Relaxed structures: SrPdAl3

In SrPdAl3, a fraction x of the Pd atoms was replaced by Cu. Every composition used one cell of 10 atoms with 2 of these sites, and the atoms and the lattice relaxed.

SrPdAl3 (Fmm2), relaxed in r2SCAN (our DFT code):
{"group": "Fmm2", "cell": {"a": 6.158, "b": 6.162, "c": 11.014}, "sites": [["Al", "4a", 0, 0, 0.604], ["Al", "8b", 0.25, 0.25, 0.2534], ["Pd", "4a", 0, 0, 0.3723], ["Sr", "4a", 0, 0, 0.0003]]}

SrPdAl3 (Fmm2), relaxed in PBEsol (our DFT code):
{"group": "Fmm2", "cell": {"a": 6.123, "b": 6.127, "c": 10.931}, "sites": [["Al", "4a", 0, 0, 0.6023], ["Al", "8b", 0.25, 0.25, 0.2539], ["Pd", "4a", 0, 0, 0.3723], ["Sr", "4a", 0, 0, 0.0011]]}

SrPdAl3 (Fmm2), relaxed in AM05 (VASP):
{"group": "Fmm2", "cell": {"a": 6.122, "b": 6.128, "c": 10.943}, "sites": [["Al", "4a", 0, 0, 0.6024], ["Al", "8b", 0.25, 0.25, 0.2537], ["Pd", "4a", 0, 0, 0.3724], ["Sr", "4a", 0, 0, 0.0011]]}

SrPdAl3 (started in Fmm2), relaxed in r2SCAN+SOC (our DFT code):
{"group": "I4mm", "cell": {"a": 4.353, "c": 11.026}, "sites": [["Al", "2a", 0, 0, 0.604], ["Al", "4b", 0, 0.5, 0.2534], ["Pd", "2a", 0, 0, 0.3724], ["Sr", "2a", 0, 0, 0.0001]]}

SrPdAl3 (Fmm2), relaxed in SCAN+rVV10 (VASP):
{"group": "Fmm2", "cell": {"a": 6.153, "b": 6.156, "c": 10.822}, "sites": [["Al", "4a", 0, 0, 0.6025], ["Al", "8b", 0.25, 0.25, 0.2543], ["Pd", "4a", 0, 0, 0.3702], ["Sr", "4a", 0, 0, 0.002]]}

SrPdAl3 (Fmm2), relaxed in HSE06 (our DFT code):
{"group": "Fmm2", "cell": {"a": 6.165, "b": 6.175, "c": 10.998}, "sites": [["Al", "4a", 0, 0, 0.6036], ["Al", "8b", 0.25, 0.25, 0.2535], ["Pd", "4a", 0, 0, 0.3716], ["Sr", "4a", 0, 0, 0.0012]]}

SrPdAl3 (Fmm2), relaxed in HSE03 (our DFT code):
{"group": "Fmm2", "cell": {"a": 6.168, "b": 6.176, "c": 11.006}, "sites": [["Al", "4a", 0, 0, 0.6035], ["Al", "8b", 0.25, 0.25, 0.2535], ["Pd", "4a", 0, 0, 0.3716], ["Sr", "4a", 0, 0, 0.0012]]}

Sr2CuPdAl6 (Amm2), relaxed in PBEsol (our DFT code):
{"group": "Amm2", "cell": {"a": 6.069, "b": 6.061, "c": 10.959}, "sites": [["Al", "2a", 0, 0, 0.3975], ["Al", "2b", 0.5, 0, 0.8992], ["Al", "8f", 0.2446, 0.2446, 0.7455], ["Cu", "2a", 0, 0, 0.6225], ["Pd", "2b", 0.5, 0, 0.1297], ["Sr", "2a", 0, 0, 0.0028], ["Sr", "2b", 0.5, 0, 0.4996]]}

Sr2CuPdAl6 (Amm2), relaxed in AM05 (VASP):
{"group": "Amm2", "cell": {"a": 6.07, "b": 6.062, "c": 10.977}, "sites": [["Al", "2a", 0, 0, 0.603], ["Al", "2b", 0.5, 0, 0.1009], ["Al", "8f", 0.2449, 0.2448, 0.2542], ["Cu", "2a", 0, 0, 0.3779], ["Pd", "2b", 0.5, 0, 0.8704], ["Sr", "2a", 0, 0, 0.9973], ["Sr", "2b", 0.5, 0, 0.5004]]}

Sr2CuPdAl6 (Amm2), relaxed in r2SCAN+SOC (our DFT code):
{"group": "Amm2", "cell": {"a": 6.099, "b": 6.098, "c": 11.053}, "sites": [["Al", "2a", 0, 0, 0.3955], ["Al", "2b", 0.5, 0, 0.8974], ["Al", "8f", 0.2449, 0.2443, 0.746], ["Cu", "2a", 0, 0, 0.6226], ["Pd", "2b", 0.5, 0, 0.1295], ["Sr", "2a", 0, 0, 0.0038], ["Sr", "2b", 0.5, 0, 0.5002]]}

Sr2CuPdAl6 (Amm2), relaxed in SCAN+rVV10 (VASP):
{"group": "Amm2", "cell": {"a": 6.09, "b": 6.082, "c": 10.888}, "sites": [["Al", "2a", 0, 0, 0.3964], ["Al", "2b", 0.5, 0, 0.8994], ["Al", "8f", 0.2451, 0.2442, 0.7453], ["Cu", "2a", 0, 0, 0.6237], ["Pd", "2b", 0.5, 0, 0.1318], ["Sr", "2a", 0, 0, 0.002], ["Sr", "2b", 0.5, 0, 0.4988]]}

Sr2CuPdAl6 (Amm2), relaxed in HSE06 (our DFT code):
{"group": "Amm2", "cell": {"a": 6.103, "b": 6.097, "c": 11.114}, "sites": [["Al", "2a", 0, 0, 0.6055], ["Al", "2b", 0.5, 0, 0.1023], ["Al", "8f", 0.2463, 0.2456, 0.2534], ["Cu", "2a", 0, 0, 0.3785], ["Pd", "2b", 0.5, 0, 0.8705], ["Sr", "2a", 0, 0, 0.9967], ["Sr", "2b", 0.5, 0, 0.4998]]}

Sr2CuPdAl6 (Amm2), relaxed in HSE03 (our DFT code):
{"group": "Amm2", "cell": {"a": 6.108, "b": 6.102, "c": 11.117}, "sites": [["Al", "2a", 0, 0, 0.3945], ["Al", "2b", 0.5, 0, 0.8979], ["Al", "8f", 0.2465, 0.2456, 0.7466], ["Cu", "2a", 0, 0, 0.6216], ["Pd", "2b", 0.5, 0, 0.1295], ["Sr", "2a", 0, 0, 0.0033], ["Sr", "2b", 0.5, 0, 0.5001]]}

SrCuAl3 (Fmm2), relaxed in r2SCAN (our DFT code):
{"group": "Fmm2", "cell": {"a": 6.028, "b": 6.032, "c": 11.132}, "sites": [["Al", "4a", 0, 0, 0.3968], ["Al", "8b", 0.25, 0.25, 0.2457], ["Cu", "4a", 0, 0, 0.6239], ["Sr", "4a", 0, 0, 0.0044]]}

SrCuAl3 (Fmm2), relaxed in PBEsol (our DFT code):
{"group": "Fmm2", "cell": {"a": 5.993, "b": 5.996, "c": 11.027}, "sites": [["Al", "4a", 0, 0, 0.3989], ["Al", "8b", 0.25, 0.25, 0.2451], ["Cu", "4a", 0, 0, 0.624], ["Sr", "4a", 0, 0, 0.0035]]}

SrCuAl3 (Fmm2), relaxed in AM05 (VASP):
{"group": "Fmm2", "cell": {"a": 5.991, "b": 5.994, "c": 11.07}, "sites": [["Al", "4a", 0, 0, 0.3984], ["Al", "8b", 0.25, 0.25, 0.2455], ["Cu", "4a", 0, 0, 0.6234], ["Sr", "4a", 0, 0, 0.0037]]}

SrCuAl3 (Fmm2), relaxed in r2SCAN+SOC (our DFT code):
{"group": "Fmm2", "cell": {"a": 6.024, "b": 6.027, "c": 11.148}, "sites": [["Al", "4a", 0, 0, 0.3968], ["Al", "8b", 0.25, 0.25, 0.2458], ["Cu", "4a", 0, 0, 0.6237], ["Sr", "4a", 0, 0, 0.0046]]}

SrCuAl3 (Fmm2), relaxed in SCAN+rVV10 (VASP):
{"group": "Fmm2", "cell": {"a": 6.009, "b": 6.013, "c": 10.989}, "sites": [["Al", "4a", 0, 0, 0.3978], ["Al", "8b", 0.25, 0.25, 0.2455], ["Cu", "4a", 0, 0, 0.6249], ["Sr", "4a", 0, 0, 0.003]]}

SrCuAl3 (Fmm2), relaxed in HSE06 (our DFT code):
{"group": "Fmm2", "cell": {"a": 6.028, "b": 6.032, "c": 11.252}, "sites": [["Al", "4a", 0, 0, 0.3959], ["Al", "8b", 0.25, 0.25, 0.2468], ["Cu", "4a", 0, 0, 0.6224], ["Sr", "4a", 0, 0, 0.0048]]}
